Relaxed structures: Hf2S2SeTe

In Hf2S2SeTe, one S atom in 8 (site 2 of 4) was replaced by N or P. All runs used one cell of 24 atoms, in which the atoms and the lattice relaxed.

Hf2S2SeTe (P1), relaxed in HSE06+D3(BJ):
24
Lattice="0.0006 -7.361 0.0002 -1.6629 3.6805 6.1642 -10.9817 1.8413 -6.0426" pbc="T T T"
Se -9.799 -3.68 -4.58
Se -9.799 0.001 -4.58
Se -7.127 -5.521 -2.966
Se -7.127 -1.84 -2.966
Hf -5.871 -3.679 -1.499
Hf -5.871 0.002 -1.499
Te -10.317 -1.837 -1.412
Te -10.317 1.844 -1.412
S -4.786 -1.84 -0.135
S -4.786 1.841 -0.135
Hf -0.061 -3.68 -0.001
Hf -0.061 0.001 -0.001
S -7.767 -3.68 0.198
S -7.767 0 0.198
Te -2.392 -3.678 1.607
Hf -6.674 -1.84 1.571
Te -2.392 0.002 1.606
Hf -6.674 1.841 1.571
S -5.617 0.001 2.989
S -5.618 3.681 2.989
Hf -0.869 -1.845 3.127
Hf -0.869 1.836 3.126
S -2.77 -1.841 4.793
S -2.77 1.84 4.793

N substituting for S (site 2 of 4) in Hf2S2SeTe (P1), 1 in 8, relaxed in r2SCAN+D3(BJ):
24
Lattice="0.0002 -7.3389 0.0001 -1.6807 3.6694 6.1951 -11.2357 1.8351 -6.1094" pbc="T T T"
Se -10.028 -3.673 -4.699
Se -10.016 0.004 -4.703
Se -7.263 -1.835 -2.967
Se -7.167 -5.503 -2.904
Te -10.529 -1.841 -1.521
Te -10.512 1.841 -1.538
Hf -5.964 -3.519 -1.338
Hf -5.966 -0.149 -1.338
N -5.536 -1.834 -0.228
S -4.912 1.835 -0.061
S -7.942 -3.713 0.267
S -7.944 0.045 0.266
Te -2.405 -3.657 1.529
Hf -6.714 -1.834 1.48
Te -2.411 -0.013 1.532
Hf -6.781 1.835 1.646
Hf -0.866 -5.507 3.062
Hf -0.839 -1.835 3.082
S -5.752 0.002 3.066
S -5.753 3.669 3.065
S -2.74 -1.833 4.743
S -2.746 1.832 4.744
Hf -1.718 -3.672 6.13
Hf -1.701 0.001 6.131

N substituting for S (site 2 of 4) in Hf2S2SeTe (P1), 1 in 8, relaxed in rVV10 (doubtful: it relaxed to a cell whose proportions differ from the given one's by over 8%):
24
Lattice="0 -7.4263 -0.0001 -1.701 3.7132 6.2565 -11.2439 1.8565 -6.1352" pbc="T T T"
Se -10.015 -3.718 -4.709
Se -10 0.004 -4.715
Se -7.292 -1.857 -2.984
Se -7.199 -5.569 -2.919
Te -10.525 -1.865 -1.497
Te -10.504 1.864 -1.517
Hf -5.964 -3.56 -1.334
Hf -5.966 -0.152 -1.335
N -5.529 -1.855 -0.21
S -4.904 1.856 -0.047
S -7.968 -3.758 0.29
S -7.971 0.046 0.289
Te -2.449 -3.697 1.538
Hf -6.723 -1.856 1.515
Te -2.456 -0.017 1.543
Hf -6.789 1.857 1.681
Hf -0.884 -5.572 3.089
Hf -0.852 -1.856 3.116
S -5.751 0.001 3.118
S -5.751 3.713 3.118
S -2.781 -1.854 4.785
S -2.789 1.854 4.787
Hf -1.754 -3.716 6.188
Hf -1.733 0.002 6.19

N substituting for S (site 2 of 4) in Hf2S2SeTe (P1), 1 in 8, relaxed in r2SCAN+D3(BJ)-ATM:
24
Lattice="0.0001 -7.3452 -0.0001 -1.6823 3.6727 6.2049 -11.3229 1.8364 -6.1397" pbc="T T T"
Se -10.115 -3.676 -4.726
Se -10.104 0.003 -4.73
Se -7.309 -1.836 -2.983
Se -7.214 -5.508 -2.922
Te -10.598 1.842 -1.559
Te -10.614 -1.843 -1.544
Hf -6.01 -3.522 -1.351
Hf -6.011 -0.149 -1.351
N -5.584 -1.835 -0.242
S -4.956 1.836 -0.072
S -7.988 -3.718 0.255
S -7.989 0.047 0.254
Te -2.405 -3.662 1.533
Hf -6.762 -1.836 1.468
Te -2.411 -0.012 1.537
Hf -6.825 1.837 1.637
Hf -0.864 -5.51 3.069
Hf -0.839 -1.835 3.088
S -5.801 0.001 3.057
S -5.801 3.673 3.057
S -2.737 -1.835 4.753
S -2.743 1.834 4.754
Hf -1.717 -3.675 6.142
Hf -1.701 0.001 6.142

N substituting for S (site 2 of 4) in Hf2S2SeTe (P1), 1 in 8, relaxed in HSE06+D3(BJ):
24
Lattice="-0.0006 -7.257 -0.0003 -1.6597 3.6286 6.1046 -10.7973 1.8131 -5.9385" pbc="T T T"
Se -9.551 0.005 -4.55
Se -9.568 -3.636 -4.546
Se -7.049 -1.815 -2.891
Hf -11.619 -0.001 -2.899
Se -6.949 -5.442 -2.82
Te -10.08 -1.825 -1.41
Te -10.055 1.823 -1.432
Hf -5.741 -3.484 -1.286
Hf -5.742 -0.144 -1.287
N -5.297 -1.814 -0.172
S -4.68 1.813 -0.015
S -7.725 -3.669 0.302
S -7.727 0.041 0.301
Te -2.396 -3.608 1.497
Hf -6.478 -1.814 1.517
Te -2.405 -0.021 1.502
Hf -6.557 1.814 1.665
Hf -0.86 -5.446 3.011
S -5.495 0.005 3.075
S -5.494 3.623 3.074
S -2.747 -1.811 4.659
S -2.756 1.81 4.661
Hf -1.705 -3.631 6.038
Hf -1.681 0.003 6.039

P substituting for S (site 2 of 4) in Hf2S2SeTe (P1), 1 in 8, relaxed in r2SCAN+D3(BJ):
24
Lattice="0.0003 -7.415 -0.0003 -1.7096 3.7078 6.2444 -11.2195 1.8539 -6.1026" pbc="T T T"
Se -10.074 -3.708 -4.64
Se -10.07 0.001 -4.641
Se -7.218 -5.561 -2.953
Se -7.237 -1.854 -2.974
Hf -5.979 -3.678 -1.461
Hf -5.979 -0.029 -1.461
Te -10.589 -1.856 -1.441
Te -10.583 1.857 -1.444
P -4.866 -1.854 -0.074
S -4.931 1.854 -0.086
Hf -0.069 -3.708 -0.021
Hf -0.073 0.001 -0.022
S -7.915 -3.717 0.225
S -7.916 0.01 0.224
Te -2.436 -3.694 1.591
Hf -6.801 -1.853 1.587
Te -2.438 -0.013 1.593
Hf -6.823 1.854 1.622
S -5.794 0.009 3.044
S -5.794 3.699 3.045
Hf -0.907 -1.853 3.14
Hf -0.915 1.854 3.144
S -2.793 -1.852 4.834
S -2.796 1.853 4.831

P substituting for S (site 2 of 4) in Hf2S2SeTe (P1), 1 in 8, relaxed in rVV10 (doubtful: it relaxed to a cell whose proportions differ from the given one's by over 8%):
24
Lattice="-0.0006 -7.4938 -0.0006 -1.7159 3.7472 6.3103 -11.2572 1.872 -6.1651" pbc="T T T"
Se -10.077 -3.748 -4.678
Se -10.074 -0.001 -4.678
Se -7.273 -5.621 -2.995
Se -7.292 -1.874 -3.017
Hf -6 -3.715 -1.48
Hf -5.999 -0.034 -1.48
Te -10.593 -1.877 -1.439
Te -10.588 1.875 -1.447
P -4.873 -1.875 -0.087
S -4.936 1.872 -0.097
Hf -0.073 -3.748 -0.016
Hf -0.077 0.002 -0.015
S -7.961 -3.759 0.223
S -7.96 0.01 0.222
Te -2.47 -3.735 1.611
Hf -6.824 -1.874 1.592
Te -2.47 -0.01 1.618
Hf -6.846 1.872 1.632
S -5.803 0.007 3.07
S -5.803 3.738 3.07
Hf -0.909 -1.874 3.18
Hf -0.914 1.875 3.188
S -2.817 -1.873 4.892
S -2.819 1.875 4.889

P substituting for S (site 2 of 4) in Hf2S2SeTe (P1), 1 in 8, relaxed in r2SCAN+D3(BJ)-ATM:
24
Lattice="0.0001 -7.4256 -0.0003 -1.7128 3.713 6.2532 -11.2895 1.8563 -6.1243" pbc="T T T"
Se -10.146 -3.714 -4.662
Se -10.142 0.001 -4.663
Se -7.253 -5.569 -2.961
Se -7.272 -1.857 -2.982
Hf -6.015 -3.684 -1.467
Te -10.66 -1.859 -1.459
Hf -6.015 -0.029 -1.467
Te -10.655 1.86 -1.462
P -4.904 -1.857 -0.08
S -4.969 1.856 -0.091
Hf -0.068 -3.714 -0.023
Hf -0.072 0.001 -0.023
S -7.952 -3.722 0.22
S -7.952 0.009 0.22
Te -2.438 -3.7 1.592
Hf -6.84 -1.856 1.584
Te -2.44 -0.012 1.594
Hf -6.862 1.856 1.618
S -5.834 0.009 3.042
S -5.834 3.704 3.042
Hf -0.909 -1.856 3.143
Hf -0.917 1.857 3.146
S -2.792 -1.855 4.84
S -2.795 1.856 4.838

P substituting for S (site 2 of 4) in Hf2S2SeTe (P1), 1 in 8, relaxed in HSE06+D3(BJ):
24
Lattice="0.0015 -7.3077 0 -1.685 3.6542 6.1597 -10.7946 1.8292 -5.9489" pbc="T T T"
Se -9.623 -3.653 -4.502
Se -9.617 0.004 -4.504
Se -7.013 -5.479 -2.883
Se -7.033 -1.826 -2.908
Hf -5.763 -3.622 -1.407
Hf -5.764 -0.028 -1.408
Te -10.145 -1.829 -1.344
Te -10.139 1.834 -1.348
Hf -0.072 -3.655 -0.023
P -4.624 -1.825 -0.021
Hf -0.078 0.001 -0.025
S -4.695 1.828 -0.041
S -7.703 -3.664 0.254
S -7.705 0.013 0.253
Te -2.428 -3.634 1.56
Hf -6.57 -1.825 1.608
Te -2.432 -0.02 1.562
Hf -6.59 1.828 1.642
Hf -0.889 -1.827 3.095
S -5.539 0.01 3.054
Hf -0.9 1.826 3.1
S -5.54 3.648 3.054
S -2.804 1.826 4.749
S -2.798 -1.826 4.752
